Relaxed structures: SiS2

Shear strain was applied to SiS2 between [110] and [001]. The strain is the decrease of the right angle between them, in hundredths of a radian. Only the atoms relaxed in the strained cells.

SiS2 (I-42d), relaxed in HSE06 (our DFT code):
{"group": "I-42d", "cell": {"a": 5.594, "c": 8.667}, "sites": [["S", "8d", 0.2139, 0.75, 0.125], ["Si", "4a", 0, 0, 0]]}

SiS2 (I-42d), relaxed in PBEsol+D3(BJ) (VASP):
{"group": "I-42d", "cell": {"a": 5.277, "c": 8.72}, "sites": [["S", "8d", 0.2408, 0.75, 0.125], ["Si", "4a", 0, 0, 0]]}

SiS2 (I-42d), relaxed in r2SCAN+D3(BJ)-ATM (our DFT code):
{"group": "I-42d", "cell": {"a": 5.471, "c": 8.718}, "sites": [["S", "8d", 0.2235, 0.75, 0.125], ["Si", "4a", 0, 0, 0]]}

SiS2 (I-42d), +1.2% shear strain between [110] and [001], relaxed in HSE06 (our DFT code):
{"group": "Cc", "cell": {"a": 7.911, "b": 7.911, "c": 5.832, "beta": 132.01}, "sites": [["S", "4a", 0.0198, 0.3564, 0.2532], ["S", "4a", 0.4804, 0.3925, 0.2467], ["Si", "4a", 0.3748, 0.3744, 0.5]]}

SiS2 (I-42d), +1.2% shear strain between [110] and [001], relaxed in PBEsol (our DFT code):
{"group": "Cc", "cell": {"a": 7.781, "b": 7.781, "c": 5.766, "beta": 131.74}, "sites": [["S", "4a", 0.0141, 0.3621, 0.2533], ["S", "4a", 0.4861, 0.3869, 0.2467], ["Si", "4a", 0.3748, 0.3744, 0.5]]}

SiS2 (I-42d), +1.2% shear strain between [110] and [001], relaxed in r2SCAN (our DFT code):
{"group": "Cc", "cell": {"a": 7.856, "b": 7.856, "c": 5.824, "beta": 131.72}, "sites": [["S", "4a", 0.0179, 0.3583, 0.2531], ["S", "4a", 0.4824, 0.3907, 0.2469], ["Si", "4a", 0.3748, 0.3744, 0.5]]}

SiS2 (I-42d), +1.2% shear strain between [110] and [001], relaxed in PBEsol+D3(BJ) (VASP):
{"group": "Cc", "cell": {"a": 7.464, "b": 7.464, "c": 5.705, "beta": 130.17}, "sites": [["S", "4a", 0.0062, 0.3701, 0.2527], ["S", "4a", 0.4942, 0.3793, 0.2473], ["Si", "4a", 0.3747, 0.3744, 0.5]]}

SiS2 (I-42d), +1.2% shear strain between [110] and [001], relaxed in r2SCAN+D3(BJ)-ATM (our DFT code):
{"group": "Cc", "cell": {"a": 7.738, "b": 7.738, "c": 5.793, "beta": 131.21}, "sites": [["S", "4a", 0.0148, 0.3614, 0.2528], ["S", "4a", 0.4855, 0.3878, 0.2471], ["Si", "4a", 0.3747, 0.3744, 0.5]]}

SiS2 (I-42d), +2.4% shear strain between [110] and [001], relaxed in HSE06 (our DFT code):
{"group": "Cc", "cell": {"a": 7.911, "b": 7.911, "c": 5.797, "beta": 131.63}, "sites": [["S", "4a", 0.0215, 0.3559, 0.2564], ["S", "4a", 0.4789, 0.392, 0.2435], ["Si", "4a", 0.3746, 0.3738, 0.5001]]}

SiS2 (I-42d), +2.4% shear strain between [110] and [001], relaxed in PBEsol (our DFT code):
{"group": "Cc", "cell": {"a": 7.782, "b": 7.781, "c": 5.731, "beta": 131.36}, "sites": [["S", "4a", 0.0159, 0.3615, 0.2565], ["S", "4a", 0.4845, 0.3864, 0.2434], ["Si", "4a", 0.3746, 0.3739, 0.5001]]}

SiS2 (I-42d), +2.4% shear strain between [110] and [001], relaxed in r2SCAN (our DFT code):
{"group": "Cc", "cell": {"a": 7.856, "b": 7.856, "c": 5.789, "beta": 131.34}, "sites": [["S", "4a", 0.0195, 0.3578, 0.2561], ["S", "4a", 0.481, 0.3902, 0.2438], ["Si", "4a", 0.3746, 0.3738, 0.5001]]}

SiS2 (I-42d), +2.4% shear strain between [110] and [001], relaxed in PBEsol+D3(BJ) (VASP):
{"group": "Cc", "cell": {"a": 7.464, "b": 7.464, "c": 5.671, "beta": 129.77}, "sites": [["S", "4a", 0.0077, 0.3698, 0.2554], ["S", "4a", 0.4929, 0.379, 0.2445], ["Si", "4a", 0.3744, 0.3738, 0.5001]]}

SiS2 (I-42d), +2.4% shear strain between [110] and [001], relaxed in r2SCAN+D3(BJ)-ATM (our DFT code):
{"group": "Cc", "cell": {"a": 7.739, "b": 7.738, "c": 5.759, "beta": 130.82}, "sites": [["S", "4a", 0.0164, 0.361, 0.2556], ["S", "4a", 0.4842, 0.3875, 0.2443], ["Si", "4a", 0.3745, 0.3738, 0.5001]]}

SiS2 (I-42d), +3.6% shear strain between [110] and [001], relaxed in HSE06 (our DFT code):
{"group": "Cc", "cell": {"a": 7.912, "b": 7.911, "c": 5.762, "beta": 131.26}, "sites": [["S", "4a", 0.0232, 0.3553, 0.2596], ["S", "4a", 0.4774, 0.3915, 0.2402], ["Si", "4a", 0.3744, 0.3733, 0.5002]]}

SiS2 (I-42d), +3.6% shear strain between [110] and [001], relaxed in PBEsol (our DFT code):
{"group": "Cc", "cell": {"a": 7.782, "b": 7.781, "c": 5.697, "beta": 130.99}, "sites": [["S", "4a", 0.0176, 0.361, 0.2596], ["S", "4a", 0.483, 0.3859, 0.2402], ["Si", "4a", 0.3744, 0.3733, 0.5002]]}

SiS2 (I-42d), +3.6% shear strain between [110] and [001], relaxed in r2SCAN (our DFT code):
{"group": "Cc", "cell": {"a": 7.857, "b": 7.856, "c": 5.754, "beta": 130.96}, "sites": [["S", "4a", 0.0211, 0.3574, 0.259], ["S", "4a", 0.4795, 0.3898, 0.2408], ["Si", "4a", 0.3744, 0.3733, 0.5002]]}

SiS2 (I-42d), +3.6% shear strain between [110] and [001], relaxed in PBEsol+D3(BJ) (VASP):
{"group": "Cc", "cell": {"a": 7.465, "b": 7.464, "c": 5.636, "beta": 129.37}, "sites": [["S", "4a", 0.0092, 0.3695, 0.258], ["S", "4a", 0.4917, 0.3787, 0.2418], ["Si", "4a", 0.3741, 0.3732, 0.5002]]}

SiS2 (I-42d), +3.6% shear strain between [110] and [001], relaxed in r2SCAN+D3(BJ)-ATM (our DFT code):
{"group": "Cc", "cell": {"a": 7.739, "b": 7.738, "c": 5.724, "beta": 130.44}, "sites": [["S", "4a", 0.0179, 0.3606, 0.2584], ["S", "4a", 0.4829, 0.3871, 0.2414], ["Si", "4a", 0.3742, 0.3732, 0.5002]]}
